Computed properties of NiAuCd2 (R3m)

This crystal was modelled from PtAuAg2 (R3m) by replacing Pt by Ni, then replacing Ag by Cd.

Structure relaxed by r2SCAN in a DFT program. Relaxed separately: the hybrid HISS, PBEsol and the machine-learned potential PET-OMat-S.

Computing times, on virtual CPUs of a shared AMD EPYC server
Method | k-points | One run
r2SCAN | 14×14×14 | 2.2 min on 1 CPU
PBEsol | 14×14×14 | 78 s on 1 CPU
r2SCAN (second run) | 14×14×14 | 1.9 min on 2 CPUs
HISS | 11×11×11 | 45 s on 12 CPUs
PET-OMat-S | n/a | under 1 s on 1 CPU
One run is the wall time to compute the 4-atom cell from scratch, at fixed geometry with those k-points, plus any analysis of its bands, orbitals and charges, which differs between methods.

A machine-learned potential finds that this structure, once disturbed, distorts and gains at least 72 meV per atom. The properties listed below are for a state with no moment on Ni. The Fermi velocity is from interpolated bands, which at times puts it 10 to 20% too low. HISS tends to make a metal's bands too wide and its moments too large, so a GGA is often nearer to measurement. HISS is a doubly range-separated hybrid on PBE, with exact exchange only at middle range. The density of states is a broadened average over interpolated bands, and can be 20% or more from the value at the Fermi level itself.

Trigonal, R3m (No. 160, hexagonal axes), with a = 2.949 Å, c = 27.567 Å
Cd 3a (0, 0, 0.2619), 3a (0, 0, 0.4968)
Ni 3a (0, 0, 0.0022)
Au 3a (0, 0, 0.7417)

At 0 K, r2SCAN finds no imaginary vibration at the zone centre, though PET-OMat-S finds it unstable, with imaginary vibration in a supercell of 64 atoms (down to 60i cm⁻¹). In r2SCAN it is unstable against its elements.

Property | r2SCAN | HISS | PBEsol | PET-OMat-S
Formation energy (eV/atom) | 0.115 | n/a | 0.091 | 0.089
Volume per atom (Å³) | 17.30 | 17.41 | 16.79 | 17.89
Bulk modulus (GPa) | n/a | n/a | 105 | 83
Density of states at E_F (states/eV per atom) | 0.54 | 0.31 | 0.58 | n/a
Shear modulus (GPa) | n/a | n/a | 20 | 18
Debye temperature from elasticity (K) | n/a | n/a | 173 | 166
Highest phonon at Γ (cm⁻¹) | 225 | n/a | 232 | 221
Mean Fermi velocity (10⁵ m/s) | 5.5 | 9.5 | 5.2 | n/a

It has no band gap in r2SCAN, and the states at the Fermi level are mainly Ni d. It has none in HISS either.